Relaxed structures: Hf5Ru4Co

Films of Hf5Ru4Co with (101) faces were cut to different thicknesses. Each has the bulk's composition, and bare surfaces. Indices refer to the conventional cell of the ordered crystal (P4/mmm). On the cubic axes of the simpler crystal in which Co and Ru aren't told apart, (101) is of the type {510}. The in-plane lattice was held at the bulk's, and all atoms relaxed.

The (101) surface of Hf5Ru4Co (P4/mmm), 6.3 Å film, relaxed in r2SCAN:
20
Lattice="16.2625 0 0 0 3.2236 0 0 0 18.6758" pbc="T T F"
Ru 0.947 1.612 6.578
Hf 9.062 0 6.934
Ru 4.35 1.612 7.057
Hf 12.282 0 7.529
Hf 15.553 0 7.694
Hf 2.503 0 8.003
Co 7.774 1.612 8.139
Hf 5.721 0 8.568
Ru 10.566 1.612 8.642
Ru 13.699 1.612 9.103
Ru 0.652 1.612 9.573
Ru 3.786 1.612 10.033
Hf 8.63 0 10.108
Co 6.578 1.612 10.537
Hf 11.849 0 10.672
Hf 15.061 0 10.981
Hf 2.07 0 11.147
Ru 10.002 1.612 11.618
Hf 5.289 0 11.742
Ru 13.405 1.612 12.097

The (101) surface of Hf5Ru4Co (P4/mmm), 6.3 Å film, relaxed in PBEsol:
20
Lattice="16.1719 0 0 0 3.2004 0 0 0 18.6758" pbc="T T F"
Ru 0.929 1.6 6.593
Hf 9.028 0 6.956
Ru 4.311 1.6 7.056
Hf 12.21 0 7.544
Hf 15.448 0 7.702
Hf 2.477 0 8.002
Co 7.749 1.6 8.173
Hf 5.691 0 8.547
Ru 10.51 1.6 8.669
Ru 13.627 1.6 9.116
Ru 0.645 1.6 9.559
Ru 3.762 1.6 10.006
Hf 8.581 0 10.128
Co 6.523 1.6 10.503
Hf 11.794 0 10.673
Hf 14.995 0 10.974
Hf 2.062 0 11.131
Ru 9.961 1.6 11.62
Hf 5.244 0 11.719
Ru 13.343 1.6 12.082

The (101) surface of Hf5Ru4Co (P4/mmm), 6.3 Å film, relaxed in r2SCAN+rVV10:
20
Lattice="16.2122 0 0 0 3.213 0 0 0 18.6758" pbc="T T F"
Ru 0.954 1.607 6.587
Hf 9.033 0 6.924
Ru 4.342 1.607 7.067
Hf 12.244 0 7.518
Hf 15.504 0 7.698
Hf 2.498 0 8.019
Co 7.743 1.607 8.133
Hf 5.704 0 8.58
Ru 10.531 1.607 8.637
Ru 13.657 1.607 9.101
Ru 0.651 1.607 9.575
Ru 3.776 1.607 10.039
Hf 8.603 0 10.096
Co 6.565 1.607 10.543
Hf 11.809 0 10.657
Hf 15.015 0 10.978
Hf 2.063 0 11.158
Ru 9.966 1.607 11.609
Hf 5.275 0 11.751
Ru 13.353 1.607 12.089

The (101) surface of Hf5Ru4Co (P4/mmm), 12.5 Å film, relaxed in r2SCAN:
40
Lattice="16.2625 0 0 0 3.2236 0 0 0 24.95" pbc="T T F"
Hf 8.946 0 6.743
Ru 1.077 1.612 6.662
Hf 12.261 0 7.283
Ru 4.428 1.612 7.295
Hf 15.58 0 7.588
Co 7.702 1.612 8.068
Hf 2.511 0 8.192
Ru 10.518 1.612 8.439
Hf 5.678 0 8.833
Ru 13.607 1.612 8.948
Ru 0.535 1.612 9.568
Hf 8.65 0 9.837
Ru 3.771 1.612 10.213
Hf 11.815 0 10.392
Hf 14.969 0 10.848
Co 6.867 1.612 10.975
Hf 1.871 0 11.379
Ru 9.943 1.612 11.654
Hf 5.048 0 12.018
Ru 13.1 1.612 12.215
Ru 16.241 1.612 12.735
Hf 8.03 0 12.932
Ru 3.135 1.612 13.296
Hf 11.207 0 13.571
Co 6.211 1.612 13.975
Hf 14.372 0 14.102
Hf 1.263 0 14.558
Ru 9.307 1.612 14.737
Hf 4.428 0 15.113
Ru 12.543 1.612 15.382
Ru 15.733 1.612 16.002
Hf 7.4 0 16.117
Ru 2.56 1.612 16.511
Hf 10.567 0 16.758
Co 5.376 1.612 16.882
Hf 13.76 0 17.362
Hf 0.817 0 17.667
Ru 8.65 1.612 17.655
Hf 4.132 0 18.207
Ru 12.001 1.612 18.288

The (101) surface of Hf5Ru4Co (P4/mmm), 12.5 Å film, relaxed in PBEsol:
40
Lattice="16.1719 0 0 0 3.2004 0 0 0 24.95" pbc="T T F"
Ru 1.082 1.6 6.709
Hf 8.906 0 6.773
Hf 12.206 0 7.307
Ru 4.414 1.6 7.341
Hf 15.491 0 7.621
Co 7.655 1.6 8.09
Hf 2.502 0 8.23
Ru 10.459 1.6 8.457
Hf 5.656 0 8.875
Ru 13.539 1.6 8.968
Ru 0.531 1.6 9.585
Hf 8.612 0 9.854
Ru 3.75 1.6 10.232
Hf 11.755 0 10.4
Hf 14.884 0 10.86
Co 6.83 1.6 10.981
Hf 1.856 0 11.39
Ru 9.893 1.6 11.658
Hf 5.02 0 12.027
Ru 13.028 1.6 12.217
Ru 16.15 1.6 12.733
Hf 7.986 0 12.923
Ru 3.112 1.6 13.292
Hf 11.149 0 13.56
Co 6.175 1.6 13.969
Hf 14.293 0 14.09
Hf 1.25 0 14.55
Ru 9.255 1.6 14.718
Hf 4.394 0 15.096
Ru 12.474 1.6 15.365
Ru 15.638 1.6 15.982
Hf 7.349 0 16.075
Ru 2.546 1.6 16.493
Hf 10.503 0 16.72
Co 5.351 1.6 16.86
Hf 13.686 0 17.329
Hf 0.799 0 17.643
Ru 8.591 1.6 17.609
Hf 4.099 0 18.177
Ru 11.923 1.6 18.241

The (101) surface of Hf5Ru4Co (P4/mmm), 12.5 Å film, relaxed in r2SCAN+rVV10:
40
Lattice="16.2122 0 0 0 3.213 0 0 0 24.95" pbc="T T F"
Ru 1.084 1.607 6.677
Hf 8.914 0 6.751
Hf 12.225 0 7.289
Ru 4.425 1.607 7.309
Hf 15.532 0 7.601
Co 7.672 1.607 8.079
Hf 2.508 0 8.21
Ru 10.483 1.607 8.449
Hf 5.664 0 8.854
Ru 13.569 1.607 8.958
Ru 0.537 1.607 9.576
Hf 8.626 0 9.842
Ru 3.761 1.607 10.222
Hf 11.779 0 10.393
Hf 14.922 0 10.853
Co 6.844 1.607 10.979
Hf 1.864 0 11.386
Ru 9.913 1.607 11.654
Hf 5.032 0 12.025
Ru 13.059 1.607 12.215
Ru 16.191 1.607 12.735
Hf 8.005 0 12.926
Ru 3.125 1.607 13.296
Hf 11.173 0 13.564
Co 6.193 1.607 13.971
Hf 14.328 0 14.097
Hf 1.258 0 14.557
Ru 9.277 1.607 14.728
Hf 4.412 0 15.108
Ru 12.501 1.607 15.374
Ru 15.681 1.607 15.992
Hf 7.374 0 16.096
Ru 2.554 1.607 16.501
Hf 10.529 0 16.74
Co 5.366 1.607 16.871
Hf 13.718 0 17.349
Ru 8.612 1.607 17.641
Hf 0.813 0 17.661
Hf 4.123 0 18.199
Ru 11.953 1.607 18.273
